Relaxed structures: GeSi2C2Sn

One point defect at a time was put into GeSi2C2Sn: C vacancy (next to 4 Si); Ge vacancy; O interstitial. The perfect cell has 24 atoms. Its lattice was held, and the atoms relaxed.

A neutral C vacancy (next to 4 Si) in GeSi2C2Sn (P3m1), 24-atom cell, relaxed in PBE (VASP):
{"group": "P3m1", "cell": {"a": 7.047, "c": 8.816}, "sites": [["C", "1c", "2/3", "1/3", 0.2846], ["C", "3d", 0.0076, 0.5038, 0.0066], ["C", "3d", 0.1669, 0.3337, 0.2817], ["Ge", "1b", "1/3", "2/3", 0.6758], ["Ge", "3d", 0.2837, 0.1419, 0.6851], ["Si", "1a", 0, 0, 0.9536], ["Si", "1c", "2/3", "1/3", 0.0736], ["Si", "3d", 0.1788, 0.3576, 0.0679], ["Si", "3d", 0.5025, 0.005, 0.7905], ["Sn", "1b", "1/3", "2/3", 0.3765], ["Sn", "3d", 0.3323, 0.1662, 0.3748]]}

A neutral Ge vacancy in GeSi2C2Sn (P3m1), 24-atom cell, relaxed in PBE (VASP):
{"group": "P3m1", "cell": {"a": 7.047, "c": 8.816}, "sites": [["C", "1b", "1/3", "2/3", 0.283], ["C", "1c", "2/3", "1/3", 0.0148], ["C", "3d", 0.1624, 0.3249, 0.0116], ["C", "3d", 0.3278, 0.1639, 0.294], ["Ge", "3d", 0.0177, 0.5088, 0.68], ["Si", "1b", "1/3", "2/3", 0.0703], ["Si", "1c", "2/3", "1/3", 0.8027], ["Si", "3d", 0.1271, 0.2542, 0.799], ["Si", "3d", 0.3258, 0.1629, 0.0844], ["Sn", "1a", 0, 0, 0.4137], ["Sn", "3d", 0.5001, 0.0003, 0.3761]]}

A neutral O interstitial in GeSi2C2Sn (P3m1), 24-atom cell, relaxed in PBE (VASP):
25
Lattice="7.0472 0 0 -3.5236 6.103 0 0 0 8.8157" pbc="T T T"
O 3.178 0.936 0.108
C 5.262 3.055 0.133
C 1.811 3.177 0.132
C -3.491 6.089 0.108
Si 0.035 2.005 0.659
Si -1.745 4.945 0.652
Si 1.794 5.046 0.658
Si 3.517 2.39 0.778
C 0.041 2.041 2.519
C -1.714 5.126 2.521
C 1.786 5.154 2.535
C 3.559 2.173 2.617
Sn 1.818 1.062 3.329
Sn 5.306 1.082 3.34
Sn 0.041 4.081 3.269
Sn 3.557 4.192 3.395
Ge 0.035 3.631 5.839
Ge 1.927 0.949 6.002
Ge 5.196 0.927 5.997
Ge 3.566 4.192 6.005
Si 0.033 5.653 6.848
Si 0.042 0.117 7.035
Si 5.212 2.97 7.044
Si 1.903 3.001 7.053
C 0.005 5.656 8.77
